Relaxed structures: HfZrO4

Biaxial strain was applied to HfZrO4 in the (001) plane. Positive strain is tensile. Indices refer to the conventional cell of the ordered crystal (Pmmn). On the tetragonal axes of the simpler crystal in which Zr and Hf aren't told apart, (001) is of the type {001}. The atoms and the rest of the lattice relaxed, so that the only stress is the imposed one.

HfZrO4 (Pmmn), -1.5% biaxial strain in the (001) plane, relaxed in r2SCAN (VASP):
{"group": "Pmmn", "origin": 2, "cell": {"a": 3.528, "b": 3.528, "c": 10.473}, "sites": [["Hf", "2a", 0.25, 0.25, 0.1239], ["O", "2b", 0.25, 0.75, 0.0258], ["O", "2b", 0.25, 0.75, 0.2732], ["O", "2b", 0.25, 0.75, 0.5254], ["O", "2b", 0.25, 0.75, 0.7779], ["Zr", "2a", 0.25, 0.25, 0.626]]}

HfZrO4 (Pmmn), -1.5% biaxial strain in the (001) plane, relaxed in PBEsol (VASP):
{"group": "Pmmn", "origin": 2, "cell": {"a": 3.515, "b": 3.516, "c": 10.38}, "sites": [["Hf", "2a", 0.25, 0.25, 0.1241], ["O", "2b", 0.25, 0.75, 0.023], ["O", "2b", 0.25, 0.75, 0.2709], ["O", "2b", 0.25, 0.75, 0.5228], ["O", "2b", 0.25, 0.75, 0.7749], ["Zr", "2a", 0.25, 0.25, 0.6259]]}

HfZrO4 (Pmmn), -0.75% biaxial strain in the (001) plane, relaxed in r2SCAN (VASP):
{"group": "Pmmn", "origin": 2, "cell": {"a": 3.555, "b": 3.555, "c": 10.435}, "sites": [["Hf", "2a", 0.25, 0.25, 0.124], ["O", "2b", 0.25, 0.75, 0.0261], ["O", "2b", 0.25, 0.75, 0.2737], ["O", "2b", 0.25, 0.75, 0.5257], ["O", "2b", 0.25, 0.75, 0.7782], ["Zr", "2a", 0.25, 0.25, 0.626]]}

HfZrO4 (Pmmn), -0.75% biaxial strain in the (001) plane, relaxed in PBEsol (VASP):
{"group": "Pmmn", "origin": 2, "cell": {"a": 3.542, "b": 3.542, "c": 10.342}, "sites": [["Hf", "2a", 0.25, 0.25, 0.1241], ["O", "2b", 0.25, 0.75, 0.0234], ["O", "2b", 0.25, 0.75, 0.2714], ["O", "2b", 0.25, 0.75, 0.5232], ["O", "2b", 0.25, 0.75, 0.7753], ["Zr", "2a", 0.25, 0.25, 0.6258]]}

HfZrO4 (Pmmn), +0.75% biaxial strain in the (001) plane, relaxed in r2SCAN (VASP):
{"group": "Pmmn", "origin": 2, "cell": {"a": 3.608, "b": 3.609, "c": 10.369}, "sites": [["Hf", "2a", 0.25, 0.25, 0.124], ["O", "2b", 0.25, 0.75, 0.0271], ["O", "2b", 0.25, 0.75, 0.2746], ["O", "2b", 0.25, 0.75, 0.5267], ["O", "2b", 0.25, 0.75, 0.7791], ["Zr", "2a", 0.25, 0.25, 0.626]]}

HfZrO4 (Pmmn), +0.75% biaxial strain in the (001) plane, relaxed in PBEsol (VASP):
{"group": "Pmmn", "origin": 2, "cell": {"a": 3.596, "b": 3.596, "c": 10.277}, "sites": [["Hf", "2a", 0.25, 0.25, 0.1242], ["O", "2b", 0.25, 0.75, 0.0245], ["O", "2b", 0.25, 0.75, 0.2725], ["O", "2b", 0.25, 0.75, 0.5243], ["O", "2b", 0.25, 0.75, 0.7763], ["Zr", "2a", 0.25, 0.25, 0.6258]]}

HfZrO4 (Pmmn), +1.5% biaxial strain in the (001) plane, relaxed in r2SCAN (VASP):
{"group": "Pmmn", "origin": 2, "cell": {"a": 3.635, "b": 3.636, "c": 10.339}, "sites": [["Hf", "2a", 0.25, 0.25, 0.124], ["O", "2b", 0.25, 0.75, 0.0276], ["O", "2b", 0.25, 0.75, 0.2752], ["O", "2b", 0.25, 0.75, 0.5272], ["O", "2b", 0.25, 0.75, 0.7796], ["Zr", "2a", 0.25, 0.25, 0.626]]}

HfZrO4 (Pmmn), +1.5% biaxial strain in the (001) plane, relaxed in PBEsol (VASP):
{"group": "Pmmn", "origin": 2, "cell": {"a": 3.622, "b": 3.623, "c": 10.248}, "sites": [["Hf", "2a", 0.25, 0.25, 0.1242], ["O", "2b", 0.25, 0.75, 0.0251], ["O", "2b", 0.25, 0.75, 0.2731], ["O", "2b", 0.25, 0.75, 0.5249], ["O", "2b", 0.25, 0.75, 0.7768], ["Zr", "2a", 0.25, 0.25, 0.6258]]}

HfZrO4 (Pmmn), +1.5% biaxial strain in the (001) plane, other dimensions held, relaxed in r2SCAN (VASP):
{"group": "Pmmn", "origin": 2, "cell": {"a": 3.635, "b": 3.636, "c": 10.401}, "sites": [["Hf", "2a", 0.25, 0.25, 0.124], ["O", "2b", 0.25, 0.75, 0.0285], ["O", "2b", 0.25, 0.75, 0.2761], ["O", "2b", 0.25, 0.75, 0.5282], ["O", "2b", 0.25, 0.75, 0.7806], ["Zr", "2a", 0.25, 0.25, 0.626]]}

HfZrO4 (Pmmn), +1.5% biaxial strain in the (001) plane, other dimensions held, relaxed in PBEsol (VASP):
{"group": "Pmmn", "origin": 2, "cell": {"a": 3.622, "b": 3.623, "c": 10.308}, "sites": [["Hf", "2a", 0.25, 0.25, 0.1242], ["O", "2b", 0.25, 0.75, 0.026], ["O", "2b", 0.25, 0.75, 0.274], ["O", "2b", 0.25, 0.75, 0.5258], ["O", "2b", 0.25, 0.75, 0.7778], ["Zr", "2a", 0.25, 0.25, 0.6258]]}
